Computed properties of ScNbSi2 (Pmc21)

The starting structure is that of TiSi (Pnma), with Ti replaced by equal parts of Sc and Nb in one ordered arrangement.

Structure relaxed by PBE in a DFT program. Relaxed separately: the machine-learned potential PET-OMAD-S.

Computing times, on virtual CPUs of a shared Intel Xeon (Granite Rapids) server
Method | k-points | One run
PBE | 11×8×6 | 2.5 min on 1 CPU
r2SCAN | 11×8×6 | 2.3 min on 2 CPUs
PET-OMAD-S | n/a | under 1 s on 1 CPU
One run is the wall time to compute the 8-atom cell from scratch, at fixed geometry with those k-points, plus any analysis of its bands, orbitals and charges, which differs between methods.

The density of states is a broadened average over interpolated bands, and can be 20% or more from the value at the Fermi level itself.

Property | PBE | PET-OMAD-S
Formation energy (eV/atom) | −0.730 | −0.806
Volume per atom (Å³) | 16.42 | 15.99
Bulk modulus (GPa) | n/a | 138
Density of states at E_F (states/eV per atom) | 0.27 | n/a

It has no band gap in PBE, and the states at the Fermi level are mainly Nb d and Sc d.

At 0 K, PET-OMAD-S finds no imaginary vibration in a supercell of 64 atoms.

The crystal is orthorhombic (Pmc21). Its primitive cell in POSCAR format:
ScNbSi2
1.0
3.7305 0 0
0 5.1866 0
0 0 6.7875
Si Sc Nb
4 2 2
Direct
0 0.6119 0.5418
0.5 0.8891 0.4566
0.5 0.1109 0.9566
0 0.3881 0.0418
0.5 0.3745 0.325
0.5 0.6255 0.825
0 0.1226 0.6766
0 0.8774 0.1766